Relaxed structures: Li3Ag3PAs

A uniaxial stress strained Li3Ag3PAs along [0001]. Positive strain is tensile. The atoms and the rest of the lattice relaxed, so that the only stress is the imposed one.

Li3Ag3PAs (P3m1), -0.5% uniaxial strain along [0001], relaxed in PBEsol:
{"group": "P3m1", "cell": {"a": 4.39, "c": 7.777}, "sites": [["Ag", "1a", 0, 0, 0.4241], ["Ag", "1b", "1/3", "2/3", 0.7446], ["Ag", "1c", "2/3", "1/3", 0.5661], ["As", "1c", "2/3", "1/3", 0.2308], ["Li", "1a", 0, 0, 0.0852], ["Li", "1b", "1/3", "2/3", 0.286], ["Li", "1c", "2/3", "1/3", 0.9045], ["P", "1a", 0, 0, 0.7587]]}

Li3Ag3PAs (P3m1), +0.5% uniaxial strain along [0001], relaxed in PBEsol:
{"group": "P3m1", "cell": {"a": 4.384, "c": 7.855}, "sites": [["Ag", "1a", 0, 0, 0.4242], ["Ag", "1b", "1/3", "2/3", 0.7432], ["Ag", "1c", "2/3", "1/3", 0.5656], ["As", "1c", "2/3", "1/3", 0.2317], ["Li", "1a", 0, 0, 0.0862], ["Li", "1b", "1/3", "2/3", 0.2868], ["Li", "1c", "2/3", "1/3", 0.9041], ["P", "1a", 0, 0, 0.7582]]}

Li3Ag3PAs (P3m1), +1% uniaxial strain along [0001], relaxed in PBEsol:
{"group": "P3m1", "cell": {"a": 4.381, "c": 7.895}, "sites": [["Ag", "1a", 0, 0, 0.4243], ["Ag", "1b", "1/3", "2/3", 0.7425], ["Ag", "1c", "2/3", "1/3", 0.5654], ["As", "1c", "2/3", "1/3", 0.2321], ["Li", "1a", 0, 0, 0.0868], ["Li", "1b", "1/3", "2/3", 0.2872], ["Li", "1c", "2/3", "1/3", 0.9038], ["P", "1a", 0, 0, 0.7579]]}

Li3Ag3PAs (P3m1), +1% uniaxial strain along [0001], other dimensions held, relaxed in PBEsol:
{"group": "P3m1", "cell": {"a": 4.387, "c": 7.895}, "sites": [["Ag", "1a", 0, 0, 0.4246], ["Ag", "1b", "1/3", "2/3", 0.742], ["Ag", "1c", "2/3", "1/3", 0.5653], ["As", "1c", "2/3", "1/3", 0.2322], ["Li", "1a", 0, 0, 0.0869], ["Li", "1b", "1/3", "2/3", 0.2875], ["Li", "1c", "2/3", "1/3", 0.9037], ["P", "1a", 0, 0, 0.7578]]}
